Relaxed structures from a DFT study of Zr on C's site in SiC (F-43m)

They can include metastable forms and reference structures, such as a clean host or a free molecule. Learned potentials proposed many of the starting structures, and made any amorphous part.

A periodic cell (C71Si72Zr, charge +2), relaxed in r2SCAN:
144
Lattice="-8.7134 -6.535 6.535 -8.7134 -6.535 -6.535 8.7134 -6.535 6.535" pbc="T T T"
Si -6.178 -7.057 -3.847
C -5.445 -9.81 -3.255
C -5.385 -5.467 -3.231
C -7.683 -7.728 -3.149
Si -10.876 -8.704 -2.187
Si -6.54 -8.807 -2.073
Si -4.287 -6.558 -2.118
C -14.161 -11.979 -1.081
C -11.958 -9.798 -1.094
C -3.266 -9.802 -1.091
C -9.808 -7.627 -1.071
C -5.44 -7.637 -1.068
C -3.248 -5.438 -1.066
C -7.64 -9.85 -1.04
Si -13.031 -13.058 0.013
Si -10.864 -10.888 -0.006
Si -6.528 -10.916 0.02
Si -2.181 -10.895 -0.012
Si -8.717 -8.717 0.019
Si -4.345 -8.726 0.018
Si -0.023 -8.678 0.005
Si -6.534 -6.539 0.016
Si -2.171 -6.529 0.017
Si -4.354 -4.354 0.01
Si -2.17 -2.178 0.001
C -14.16 -14.153 1.088
C -11.947 -11.982 1.089
C -7.626 -11.989 1.081
C -3.258 -11.981 1.089
C -9.804 -9.804 1.096
C -5.441 -9.81 1.093
C -1.142 -9.755 1.07
C -7.621 -7.627 1.094
C -3.279 -7.608 1.093
C 1.093 -7.622 1.087
C -5.45 -5.44 1.091
C -1.078 -5.446 1.096
C -3.264 -3.27 1.089
C 1.092 -3.265 1.096
C -1.089 -1.101 1.1
Zr -15.474 -11.781 1.288
Si -10.864 -13.077 2.182
Si -2.182 -13.082 2.176
Si -6.528 -13.05 2.155
Si -12.975 -10.89 2.181
Si -8.708 -10.898 2.172
Si -4.349 -10.892 2.178
Si -0.183 -10.85 2.22
Si -10.878 -8.703 2.181
Si -6.534 -8.722 2.18
Si -2.206 -8.689 2.185
Si 2.181 -8.684 2.176
Si -8.71 -6.537 2.179
Si -4.369 -6.533 2.176
Si 0.003 -6.531 2.187
Si -2.172 -4.357 2.173
Si 2.174 -4.363 2.181
Si -0.017 -2.2 2.175
C -7.64 -14.109 3.222
C 1.11 -9.836 3.237
C -5.446 -16.323 3.258
C -11.957 -14.165 3.273
C -3.266 -14.162 3.269
C -9.804 -11.975 3.267
C -5.441 -11.978 3.261
C -1.14 -12.001 3.316
C -11.971 -9.791 3.28
C -7.624 -9.819 3.253
C -3.272 -9.797 3.274
C -9.797 -7.624 3.266
C -5.448 -7.62 3.268
C -1.086 -7.629 3.268
C 3.274 -7.626 3.267
C -3.261 -5.455 3.259
C 1.094 -5.448 3.273
C -1.089 -3.279 3.274
Si -6.541 -15.143 4.264
Si -4.345 -13.053 4.345
Si -6.534 -10.892 4.349
Si -8.711 -8.732 4.338
Si -6.559 -6.553 4.343
Si -4.304 -4.335 4.313
Si -10.876 -15.259 4.366
Si -8.717 -13.052 4.354
Si -0.023 -13.067 4.393
Si -10.878 -10.89 4.368
Si -2.205 -10.886 4.381
Si 2.182 -10.898 4.387
Si -4.369 -8.713 4.357
Si 0.001 -8.721 4.35
Si 4.362 -8.707 4.365
Si -2.174 -6.54 4.359
Si 2.183 -6.536 4.36
Si -0.002 -4.372 4.361
Si 4.37 -4.37 4.367
C -7.683 -16.22 5.343
C -9.808 -14.143 5.444
C -5.439 -14.141 5.437
C -7.622 -11.978 5.445
C 1.093 -11.986 5.45
C -9.797 -9.804 5.447
C -5.448 -9.803 5.45
C -1.086 -9.804 5.442
C 3.275 -9.805 5.444
C -7.624 -7.664 5.404
C -3.279 -7.623 5.447
C 1.093 -7.634 5.436
C 5.455 -7.624 5.447
C -1.089 -5.456 5.444
C 3.273 -5.452 5.449
C -3.278 -11.978 5.461
Si -6.177 -16.913 6.016
Si -4.286 -15.189 6.516
Si -6.535 -13.056 6.534
Si -2.17 -13.053 6.541
Si -8.711 -10.891 6.534
Si -4.368 -10.896 6.537
Si 0.003 -10.884 6.54
Si -6.56 -8.727 6.516
Si -2.175 -8.712 6.531
Si 2.183 -8.71 6.533
Si -8.689 -6.544 6.526
Si 0.006 -6.543 6.528
Si 4.369 -6.536 6.534
C -5.383 -16.3 7.608
C -3.248 -14.134 7.634
C -5.449 -11.979 7.631
C -1.077 -11.975 7.625
C -3.26 -9.814 7.615
C 1.094 -9.796 7.622
C -1.09 -7.626 7.615
C 3.273 -7.622 7.618
Si -4.354 -13.059 8.717
Si -2.171 -10.899 8.714
Si 2.175 -10.888 8.707
Si -4.303 -8.757 8.733
Si -0.001 -8.708 8.698
Si 4.369 -8.702 8.7
C -3.263 -11.981 9.802
C 1.092 -11.973 9.805
C -1.089 -9.797 9.79
Si -2.169 -13.07 10.894
Si -0.017 -10.895 10.871
C -1.088 -11.971 11.97

A periodic cell (C71Si72Zr, charge +4), relaxed in r2SCAN:
144
Lattice="-8.7134 -6.535 6.535 -8.7134 -6.535 -6.535 8.7134 -6.535 6.535" pbc="T T T"
C -9.836 -7.641 -5.417
Si -6.125 -7.092 -3.803
C -5.398 -5.464 -3.268
C -7.674 -7.717 -3.176
Si -10.872 -8.702 -2.191
Si -6.538 -8.819 -2.074
Si -4.268 -6.559 -2.12
C -14.117 -11.964 -1.084
C -11.946 -9.798 -1.095
C -3.277 -9.796 -1.097
C -9.802 -7.626 -1.08
C -5.441 -7.63 -1.085
C -3.245 -5.432 -1.072
C -7.642 -9.847 -1.047
Si -10.846 -10.883 -0.01
Si -6.53 -10.913 0.019
Si -2.221 -10.881 -0.012
Si -8.711 -8.712 0.015
Si -4.351 -8.723 0.013
Si -0.015 -8.677 -0.003
Si -6.533 -6.536 0.01
Si -2.166 -6.531 0.013
Si -4.36 -4.358 0.003
Si -2.202 -2.195 -0.006
C -14.11 -14.16 1.105
Zr -15.287 -12.001 1.107
C -11.931 -11.981 1.088
C -7.625 -11.98 1.087
C -3.275 -11.981 1.087
C -9.794 -9.797 1.099
C -5.448 -9.801 1.095
C -1.123 -9.783 1.056
C -7.617 -7.623 1.091
C -3.273 -7.615 1.087
C 1.096 -7.629 1.078
C -5.446 -5.446 1.088
C -1.074 -5.446 1.089
C -3.272 -3.275 1.089
C 1.096 -3.263 1.097
Si -10.845 -13.078 2.185
Si -2.221 -13.08 2.187
Si -6.53 -13.049 2.156
Si -12.955 -10.885 2.184
Si -8.702 -10.882 2.185
Si -4.362 -10.889 2.179
Si -0.181 -10.87 2.195
Si -10.87 -8.703 2.181
Si -6.533 -8.708 2.184
Si -2.203 -8.696 2.182
Si 2.177 -8.699 2.159
Si -8.703 -6.535 2.175
Si -4.361 -6.532 2.174
Si 0.01 -6.533 2.177
Si -2.167 -4.359 2.165
Si 2.18 -4.368 2.178
Si -0.014 -2.212 2.177
C -7.641 -14.114 3.222
C 1.11 -9.882 3.188
C -11.945 -14.164 3.271
C -3.277 -14.166 3.272
C -9.794 -11.968 3.271
C -5.447 -11.974 3.267
C -1.122 -12.011 3.283
C -11.963 -9.788 3.28
C -7.618 -9.779 3.288
C -3.27 -9.801 3.267
C -9.791 -7.611 3.278
C -5.447 -7.612 3.281
C -1.078 -7.636 3.253
C 3.267 -7.639 3.254
C -3.247 -5.457 3.251
C 1.096 -5.45 3.266
C -1.089 -3.277 3.268
C 3.273 -3.271 3.27
Si -6.537 -15.145 4.251
Si -4.351 -13.056 4.346
Si -0.01 -8.727 4.341
Si -6.535 -6.516 4.342
Si -2.156 -6.539 4.345
Si -4.275 -4.331 4.302
Si -10.871 -15.26 4.367
Si -8.711 -13.053 4.355
Si -0.014 -13.07 4.388
Si -10.869 -10.887 4.366
Si -6.533 -10.885 4.36
Si -2.202 -10.887 4.371
Si 2.178 -10.911 4.371
Si -8.724 -8.7 4.369
Si -4.362 -8.715 4.353
Si 4.352 -8.711 4.358
Si 2.181 -6.541 4.35
Si 0.001 -4.373 4.354
Si 4.364 -4.371 4.364
C -7.68 -16.234 5.342
C -9.836 -18.484 5.425
C -5.441 -14.155 5.44
C -9.804 -14.146 5.443
C -7.618 -11.977 5.445
C 1.096 -11.99 5.44
C -1.078 -9.816 5.432
C 3.267 -9.814 5.43
C -3.25 -7.638 5.43
C 1.096 -7.647 5.422
C 5.444 -7.625 5.443
C -1.08 -5.457 5.439
C 3.267 -5.452 5.443
C -3.272 -11.982 5.45
C -9.792 -9.79 5.458
C -5.446 -9.788 5.456
C -7.603 -7.545 5.524
Si -6.167 -16.897 6.006
Si -4.275 -15.195 6.51
Si -6.533 -13.059 6.531
Si -2.166 -13.057 6.535
Si -8.704 -10.894 6.534
Si -4.36 -10.896 6.534
Si 0.01 -10.892 6.536
Si -2.155 -8.724 6.529
Si 2.181 -8.719 6.527
Si 8.532 -6.554 6.512
Si -4.241 -6.542 6.527
Si 0.011 -6.544 6.525
Si 4.352 -6.538 6.531
Si -6.535 -8.729 6.552
C -5.404 -16.343 7.609
C -3.247 -14.142 7.634
C -5.445 -11.981 7.623
C -1.073 -11.982 7.622
C -3.244 -9.823 7.609
C 1.096 -9.803 7.619
C -1.081 -7.629 7.611
C 3.266 -7.625 7.615
Si -4.361 -13.066 8.71
Si -2.164 -10.906 8.709
Si 2.181 -10.889 8.701
Si -4.268 -8.773 8.734
Si 0.003 -8.713 8.695
Si 4.362 -8.705 8.698
C -3.272 -11.98 9.794
C 1.096 -11.971 9.806
C -1.09 -9.8 9.789
C 3.272 -9.796 9.796
Si -2.202 -13.074 10.873
Si -0.015 -10.889 10.855

A periodic cell (C71Si72Zr, charge +1, atomic moments summing to 0.6 μB), relaxed in r2SCAN:
144
Lattice="-8.7134 -6.535 6.535 -8.7134 -6.535 -6.535 8.7134 -6.535 6.535" pbc="T T T"
Si -6.038 -7.028 -3.794
C -7.653 -7.685 -3.236
C -5.383 -5.413 -3.236
Si -13.063 -10.871 -2.174
Si -10.883 -8.708 -2.183
Si -6.528 -8.791 -2.121
Si -4.28 -6.543 -2.12
C -14.161 -11.959 -1.061
C -5.44 -11.985 -1.076
C -11.967 -9.792 -1.089
C -7.633 -9.833 -1.063
C -3.275 -9.793 -1.092
C -9.792 -7.623 -1.094
C -5.443 -7.629 -1.076
C -3.242 -5.435 -1.061
Si -13.001 -13.073 0.01
Si -10.877 -10.884 -0.007
Si -6.529 -10.903 0.016
Si -2.196 -10.87 -0.002
Si -8.714 -8.713 0.004
Si -4.351 -8.716 0.014
Si -0.017 -8.688 -0.001
Si -6.54 -6.537 0.003
Si -2.168 -6.533 0.02
Si -4.377 -4.369 0.005
Si -0.007 -4.371 -0.002
Si -2.237 -2.236 -0.006
Zr -15.7 -12.619 0.747
C -11.961 -11.975 1.093
C -7.625 -11.976 1.089
C -3.262 -11.981 1.088
C -9.8 -9.8 1.088
C -5.445 -9.801 1.097
C -1.089 -9.797 1.068
C -7.621 -7.629 1.09
C -3.267 -7.621 1.098
C 1.093 -7.621 1.087
C -5.458 -5.456 1.092
C -1.085 -5.447 1.102
C -3.301 -3.3 1.095
C 1.087 -3.288 1.095
C -1.19 -1.176 1.113
Si 0.055 -10.942 2.094
Si -10.87 -13.073 2.181
Si -6.531 -13.055 2.163
Si -2.195 -13.072 2.196
Si -13.038 -10.871 2.165
Si -8.712 -10.888 2.177
Si -4.349 -10.889 2.179
Si -10.883 -8.707 2.171
Si -6.537 -8.714 2.183
Si -2.166 -8.72 2.174
Si 2.183 -8.69 2.195
Si -8.709 -6.538 2.173
Si -4.359 -6.533 2.183
Si 0.005 -6.538 2.184
Si -2.187 -4.364 2.183
Si 2.183 -4.38 2.184
Si -0.017 -2.21 2.167
C -7.629 -14.124 3.234
C -5.449 -16.333 3.264
C -11.941 -14.167 3.28
C -3.276 -14.163 3.273
C -9.801 -11.975 3.265
C -5.442 -11.974 3.262
C -1.087 -11.989 3.257
C -11.971 -9.794 3.268
C -7.627 -9.797 3.274
C -3.261 -9.801 3.264
C 1.102 -9.799 3.257
C -9.8 -7.623 3.264
C -5.449 -7.622 3.282
C -1.084 -7.627 3.265
C 3.273 -7.608 3.271
C 1.092 -5.451 3.274
C -3.275 -5.447 3.278
C -1.092 -3.276 3.27
C 3.277 -3.306 3.279
Si -6.532 -15.187 4.298
Si -8.714 -13.06 4.35
Si -2.163 -10.893 4.342
Si 0.012 -8.718 4.345
Si -6.544 -6.522 4.341
Si -10.87 -15.254 4.37
Si -4.35 -13.058 4.351
Si -0.006 -13.059 4.35
Si -10.886 -10.891 4.353
Si -6.537 -10.896 4.35
Si 2.17 -10.88 4.352
Si -8.729 -8.719 4.362
Si -4.351 -8.717 4.353
Si 4.348 -8.715 4.35
Si -2.172 -6.538 4.351
Si 2.184 -6.533 4.366
Si -0.003 -4.369 4.358
Si 4.365 -4.377 4.368
C -7.66 -16.229 5.354
C -9.804 -14.141 5.447
C -5.44 -14.143 5.435
C -7.625 -11.979 5.441
C -3.257 -11.976 5.438
C 1.098 -11.986 5.432
C -5.438 -9.807 5.439
C -1.076 -9.805 5.436
C 3.267 -9.807 5.443
C -3.261 -7.634 5.44
C 1.094 -7.623 5.445
C 5.438 -7.633 5.438
C -1.09 -5.451 5.445
C -9.808 -9.812 5.451
C -7.643 -7.621 5.472
Si -6.392 -17.044 6.373
Si 8.337 -6.674 6.372
Si -4.297 -15.185 6.523
Si -6.537 -13.067 6.527
Si -2.154 -13.052 6.527
Si -4.344 -10.903 6.531
Si 0.013 -10.888 6.527
Si -6.531 -8.781 6.546
Si -2.161 -8.725 6.529
Si 2.183 -8.71 6.532
Si 0.006 -6.536 6.531
Si 4.36 -6.539 6.539
C -5.355 -16.229 7.647
C -3.232 -14.121 7.621
C -5.449 -11.981 7.611
C -1.062 -11.979 7.618
C -3.234 -9.833 7.616
C 1.096 -9.799 7.62
C -5.352 -7.717 7.646
C -1.087 -7.624 7.615
C 3.271 -7.623 7.623
Si -4.363 -13.063 8.697
Si -2.156 -10.907 8.706
Si 2.178 -10.886 8.709
Si -4.282 -8.786 8.746
Si 0.005 -8.706 8.701
Si 4.354 -8.714 8.711
C -3.287 -11.978 9.772
C 1.087 -11.975 9.806
C -1.086 -9.796 9.79
Si -2.23 -13.077 10.836
Si -0.008 -10.877 10.87
C -1.191 -11.941 11.887

A periodic cell (C35Si36Zr, charge +2), relaxed in r2SCAN:
72
Lattice="0 -4.3567 8.7134 8.7134 0 4.3567 -4.3567 8.7134 0" pbc="T T T"
Si 0.085 0.101 0.094
C -1.212 3.368 1.046
Zr 1.821 1.817 1.823
Si -2.245 4.42 2.189
Si 0.061 6.482 2.191
Si 2.282 -0.45 2.286
Si -0.456 2.278 2.264
C 3.294 1.047 3.281
C 1.064 3.296 3.27
C -1.093 5.446 3.275
C 3.281 5.468 3.277
C 1.115 7.612 3.269
C 1.044 -1.206 3.366
C -1.212 1.056 3.354
Si 6.507 2.182 4.334
Si -0.023 -0.008 4.368
Si 4.388 -0.036 4.368
Si 2.182 2.189 4.44
Si -0.022 4.371 4.376
Si 4.352 4.366 4.354
Si -2.18 6.478 4.425
Si 2.215 6.558 4.366
C 3.276 -1.1 5.447
C 1.072 1.105 5.417
C 5.444 1.091 5.442
C -1.094 3.257 5.442
C 3.279 3.275 5.448
C 1.131 5.438 5.41
C 5.409 5.475 5.443
C -3.277 5.412 5.481
C 3.283 7.656 5.472
Si -0.035 -2.18 6.507
Si 6.508 -0.018 6.535
Si 2.19 0.051 6.477
Si -0.012 2.179 6.532
Si 4.368 2.186 6.535
Si -2.18 4.32 6.532
Si 2.178 4.353 6.535
Si 0.059 6.527 6.485
Si 4.312 6.519 6.544
C 1.05 -1.003 7.499
C -0.993 5.396 7.519
C 5.438 -1.101 7.618
C -1.097 1.078 7.6
C 3.27 1.099 7.605
C 1.095 3.252 7.609
C 5.433 3.279 7.632
C 3.249 5.428 7.628
C -3.249 3.286 7.659
Si 2.275 -2.085 8.266
Si 6.533 -2.185 8.697
Si -0.01 0.016 8.69
Si 4.371 0.02 8.679
Si -2.182 2.151 8.691
Si 2.193 2.184 8.702
Si 0.031 4.332 8.705
Si 4.341 4.353 8.726
Si 6.471 2.188 8.766
C 5.47 -3.292 9.795
C 3.292 -1.085 9.76
C 7.595 -1.094 9.787
C 1.111 1.068 9.776
C 5.404 1.089 9.835
C -0.994 3.144 9.768
C 3.268 3.263 9.813
Si 4.461 -2.192 10.875
Si 6.524 0.002 10.878
Si 2.199 0.097 10.883
Si 4.36 2.207 10.919
Si 2.21 4.351 10.911
C 7.638 -3.243 12.003
C 5.433 -1.078 11.973

A periodic cell (C71Si72Zr, charge +2), relaxed in r2SCAN:
144
Lattice="-8.7134 -6.535 6.535 -8.7134 -6.535 -6.535 8.7134 -6.535 6.535" pbc="T T T"
C -9.773 -7.598 -5.417
Si -6.448 -6.981 -4.267
C -7.662 -7.746 -3.17
C -5.426 -5.48 -3.243
Si -10.889 -8.717 -2.185
Si -4.333 -6.575 -2.151
Si -6.53 -8.786 -2.112
Si -8.729 -6.554 -2.149
C -11.974 -9.806 -1.099
C -7.632 -9.841 -1.055
C -3.283 -9.801 -1.101
C -9.81 -7.638 -1.078
C -5.452 -7.638 -1.078
C -3.269 -5.441 -1.091
Si -8.72 -13.066 0.007
Si -10.879 -10.888 -0.008
Si -6.536 -10.91 0.017
Si -2.212 -10.888 -0.026
Si -8.714 -8.726 0.012
Si -4.362 -8.721 0.007
Si -6.535 -6.55 0.018
Si -2.182 -6.529 -0.003
Si -4.344 -4.353 0.012
Si -2.151 -2.157 0.008
Si 0.102 -12.97 0.101
C -11.966 -11.994 1.079
C -7.631 -11.98 1.093
C -3.266 -11.982 1.091
C -9.808 -9.804 1.097
C -5.445 -9.813 1.09
C -1.209 -9.706 1.052
C -7.623 -7.635 1.093
C -3.301 -7.593 1.079
C 1.075 -7.608 1.077
C -5.455 -5.434 1.085
C -1.085 -5.445 1.075
C -3.253 -3.257 1.085
C 1.091 -3.273 1.092
Zr 1.831 -11.238 1.835
Si -10.879 -13.081 2.185
Si -6.536 -13.056 2.163
Si -2.211 -13.098 2.185
Si -12.955 -10.892 2.182
Si -8.713 -10.888 2.185
Si -4.36 -10.894 2.178
Si -10.875 -8.701 2.185
Si -6.535 -8.728 2.175
Si -2.248 -8.649 2.187
Si 2.176 -8.598 2.182
Si -8.707 -6.544 2.18
Si -4.373 -6.522 2.169
Si -0.015 -6.52 2.18
Si -2.168 -4.36 2.159
Si 2.172 -4.365 2.186
Si -0.025 -2.216 2.185
Si -0.448 -10.806 2.266
C -7.632 -14.127 3.233
C -5.444 -7.638 3.249
C -3.244 -5.45 3.231
C -11.973 -14.173 3.267
C -3.283 -14.174 3.272
C -9.808 -11.975 3.269
C -5.445 -11.983 3.26
C -11.964 -9.788 3.284
C -7.625 -9.798 3.275
C -3.278 -9.799 3.274
C 1.054 -9.782 3.292
C -9.79 -7.618 3.281
C -1.103 -7.615 3.265
C 3.278 -7.608 3.285
C 1.083 -5.451 3.272
C -1.099 -3.288 3.272
C 3.27 -3.287 3.277
C -1.208 -12.021 3.367
Si -6.53 -15.184 4.288
Si -8.714 -13.061 4.347
Si -6.535 -10.898 4.345
Si -6.531 -6.564 4.321
Si -4.297 -4.347 4.288
Si -10.889 -15.258 4.355
Si -4.362 -13.066 4.352
Si -10.875 -10.887 4.372
Si -2.247 -10.886 4.423
Si -8.7 -8.695 4.377
Si -4.369 -8.717 4.356
Si -0.042 -8.69 4.383
Si 4.369 -8.702 4.37
Si -2.183 -6.528 4.355
Si 2.169 -6.524 4.372
Si -0.005 -4.368 4.364
Si 4.357 -4.373 4.361
Si 2.177 -10.893 4.475
C -7.663 -16.243 5.327
C -5.352 -5.484 5.327
C -9.81 -14.151 5.435
C -5.452 -14.151 5.435
C -7.623 -11.98 5.438
C -5.444 -9.824 5.435
C -3.264 -7.634 5.44
C 1.08 -7.624 5.448
C -1.095 -5.451 5.447
C -9.774 -18.489 5.473
C -3.301 -11.994 5.478
C 1.075 -11.995 5.466
C -9.79 -9.791 5.455
C -1.103 -9.808 5.458
C 3.278 -9.787 5.463
C -7.596 -7.598 5.474
C 5.46 -7.618 5.455
C 3.267 -5.452 5.453
Si -6.452 -17.343 6.09
Si -8.73 -15.222 6.519
Si -4.333 -15.224 6.499
Si -6.535 -13.055 6.523
Si -2.182 -13.076 6.543
Si -8.707 -10.893 6.529
Si -6.53 -8.751 6.509
Si -2.183 -8.719 6.545
Si 2.17 -8.701 6.547
Si -4.333 -6.552 6.522
Si 4.358 -6.537 6.536
Si -4.373 -10.904 6.55
Si -0.014 -10.892 6.553
C -5.426 -16.316 7.596
C -3.269 -14.164 7.632
C -5.455 -11.987 7.638
C -1.084 -11.998 7.628
C -3.244 -9.844 7.622
C 1.084 -9.8 7.623
C -5.351 -7.747 7.589
C -1.095 -7.625 7.622
C 3.267 -7.62 7.621
Si -4.344 -13.06 8.719
Si -2.168 -10.914 8.712
Si 2.173 -10.887 8.707
Si -4.297 -8.786 8.726
Si -0.005 -8.707 8.705
Si 4.357 -8.712 8.7
C -3.253 -11.988 9.815
C 1.091 -11.981 9.8
C -1.099 -9.8 9.784
C 3.269 -9.796 9.787
Si -2.151 -13.064 10.915
Si -0.026 -10.888 10.856

A periodic cell (C35Si36Zr, charge +2), relaxed in r2SCAN:
72
Lattice="0 -4.3567 8.7134 8.7134 0 4.3567 -4.3567 8.7134 0" pbc="T T T"
C -1.236 3.382 1.014
Zr 1.714 1.336 1.732
Si -2.276 4.421 2.158
Si 0.059 6.47 2.168
Si -0.406 2.378 2.255
Si 2.704 -0.594 2.709
C 1.054 3.217 3.217
C 3.236 5.423 3.233
C 1.043 -1.098 3.288
C -1.176 1.082 3.301
C 3.354 1.063 3.35
C -1.114 5.437 3.253
C 1.108 7.606 3.256
Si 6.486 2.19 4.316
Si -0.031 4.33 4.345
Si 4.324 4.364 4.331
Si 2.181 6.519 4.339
Si -0.036 0.025 4.362
Si 4.429 -0.031 4.417
Si 2.171 2.18 4.393
Si -2.198 6.475 4.427
C 1.06 1.117 5.41
C -1.127 3.258 5.425
C 3.257 3.273 5.427
C 1.087 5.419 5.394
C 5.383 5.488 5.422
C 3.235 7.634 5.429
C 3.26 -1.102 5.461
C 5.459 1.103 5.463
C -3.315 5.428 5.458
Si -0.068 -2.163 6.494
Si 6.515 -0.014 6.528
Si 2.159 0.056 6.476
Si -0.037 2.191 6.518
Si 4.344 2.185 6.526
Si -2.216 4.326 6.52
Si 2.163 4.357 6.516
Si 0.028 6.512 6.493
Si 4.31 6.555 6.506
C 1.003 -0.991 7.492
C -1.063 5.409 7.543
C 5.423 -1.105 7.6
C -1.137 1.112 7.592
C 3.246 1.092 7.599
C -3.31 3.271 7.605
C 1.068 3.263 7.599
C 5.409 3.284 7.613
C 3.243 5.452 7.604
Si 2.254 -2.001 8.31
Si -0.015 -4.277 8.716
Si 6.515 -2.177 8.684
Si -0.056 0.032 8.663
Si 4.332 -0.016 8.669
Si -2.234 2.191 8.686
Si 2.166 2.185 8.681
Si 6.458 2.185 8.732
Si 0.007 4.358 8.686
Si 4.314 4.358 8.698
C 5.439 -3.281 9.776
C 3.223 -1.163 9.75
C 7.579 -1.075 9.767
C 1.083 1.057 9.754
C 5.377 1.073 9.792
C -1.077 3.245 9.763
C 3.238 3.263 9.783
Si 2.154 -0.001 10.849
Si 4.406 -2.199 10.868
Si 6.495 0.013 10.864
Si 4.318 2.179 10.873
Si 2.175 4.355 10.875
C 7.578 -3.238 11.951
C 5.402 -1.076 11.953

A periodic cell (C71Si72Zr, charge +2), relaxed in r2SCAN:
144
Lattice="-8.7134 -6.535 6.535 -8.7134 -6.535 -6.535 8.7134 -6.535 6.535" pbc="T T T"
C -9.803 -7.615 -5.439
Si -5.963 -7.136 -3.793
C -9.79 -9.793 -3.265
C -7.632 -7.629 -3.233
C -5.329 -5.475 -3.147
Si -10.887 -8.709 -2.183
Si -6.527 -8.784 -2.085
Si -4.254 -6.561 -2.071
C -11.972 -9.807 -1.094
C -7.639 -9.828 -1.06
C -3.281 -9.799 -1.099
C -9.803 -7.626 -1.085
C -5.435 -7.637 -1.048
C -3.222 -5.43 -1.044
Si -13.037 -13.053 -0.013
Si 0.024 -12.99 0.031
Si -10.876 -10.886 -0.005
Si -6.529 -10.91 0.014
Si -2.209 -10.89 -0.025
Si -8.719 -8.712 0.016
Si -4.349 -8.728 0.027
Si -6.531 -6.541 0.033
Si -2.154 -6.524 0.026
Si -4.343 -4.35 0.021
Si -2.168 -2.167 0.001
C -1.21 -9.695 1.035
C -5.445 -14.154 1.086
C -11.959 -11.987 1.09
C -7.627 -11.98 1.084
C -3.266 -11.979 1.091
C -9.805 -9.8 1.094
C -5.444 -9.815 1.096
C -7.622 -7.633 1.098
C -3.293 -7.587 1.09
C 1.084 -7.636 1.087
C -5.451 -5.431 1.094
C -1.063 -5.442 1.098
C -3.258 -3.26 1.092
C 1.096 -3.257 1.095
Zr 1.721 -11.743 1.769
Si -10.864 -13.071 2.182
Si -6.534 -13.054 2.165
Si -2.198 -13.089 2.176
Si -12.992 -10.908 2.195
Si -8.708 -10.886 2.18
Si -4.358 -10.897 2.187
Si -10.886 -8.709 2.183
Si -6.532 -8.723 2.183
Si 2.164 -8.711 2.167
Si -2.242 -8.65 2.19
Si -8.711 -6.542 2.183
Si -4.368 -6.515 2.18
Si 0.006 -6.532 2.186
Si 2.17 -4.363 2.176
Si -2.158 -4.348 2.17
Si -0.003 -2.174 2.163
Si -0.375 -10.704 2.268
C -7.632 -14.125 3.235
C -3.242 -5.442 3.246
C -11.943 -14.17 3.279
C -3.276 -14.163 3.273
C -9.801 -11.97 3.268
C -5.447 -11.981 3.272
C -1.154 -11.996 3.321
C 1.072 -9.865 3.258
C -11.973 -9.797 3.282
C -7.623 -9.802 3.271
C -3.275 -9.797 3.278
C -9.8 -7.622 3.271
C -5.443 -7.626 3.259
C -1.086 -7.626 3.271
C 3.26 -7.648 3.262
C 1.095 -5.448 3.274
C 3.27 -3.272 3.271
Si -6.537 -15.189 4.295
Si -8.711 -13.055 4.35
Si -6.537 -6.55 4.336
Si -4.311 -4.344 4.31
Si -10.87 -15.263 4.366
Si -4.363 -13.072 4.359
Si -0.009 -13.057 4.394
Si -10.87 -10.883 4.372
Si -6.536 -10.888 4.358
Si -2.224 -10.885 4.405
Si 2.191 -10.908 4.441
Si -8.706 -8.703 4.364
Si -4.369 -8.708 4.362
Si -0.015 -8.724 4.368
Si 4.363 -8.71 4.363
Si -2.172 -6.528 4.356
Si 2.177 -6.542 4.356
Si -0.003 -4.364 4.355
Si 4.364 -4.373 4.362
C -7.675 -16.241 5.333
C -9.812 -18.49 5.436
C -5.453 -14.165 5.448
C -9.805 -14.141 5.44
C -7.621 -11.979 5.447
C -7.616 -7.609 5.448
C -3.264 -7.623 5.443
C 1.089 -7.635 5.437
C 5.45 -7.621 5.446
C -5.389 -5.459 5.372
C 3.268 -5.453 5.443
C -1.087 -5.446 5.445
C -3.292 -11.989 5.466
C 1.089 -11.99 5.473
C -9.79 -9.793 5.453
C -5.45 -9.795 5.455
C -1.092 -9.811 5.455
C 3.279 -9.795 5.454
Si -6.466 -17.277 6.185
Si -4.356 -15.265 6.519
Si -8.73 -15.219 6.515
Si -6.538 -13.069 6.532
Si -2.189 -13.078 6.541
Si -8.704 -10.887 6.535
Si -4.377 -10.9 6.538
Si -6.551 -8.708 6.531
Si -2.171 -8.709 6.531
Si 2.177 -8.707 6.542
Si 0.002 -6.535 6.53
Si 4.36 -6.538 6.534
Si -0.006 -10.891 6.555
C -5.466 -16.41 7.615
C -3.282 -14.177 7.625
C -5.456 -11.985 7.632
C -1.088 -11.997 7.625
C -3.243 -9.835 7.605
C 1.087 -9.798 7.625
C -5.405 -7.634 7.611
C -1.089 -7.622 7.617
Si -4.364 -13.079 8.71
Si -2.17 -10.916 8.712
Si 2.174 -10.883 8.713
Si -4.263 -8.787 8.72
Si -0.001 -8.706 8.704
Si 4.361 -8.708 8.706
C -3.273 -11.991 9.798
C 1.089 -11.978 9.801
C -1.097 -9.802 9.781
C 3.27 -9.793 9.793
Si -2.173 -13.069 10.896
Si -0.025 -10.889 10.858
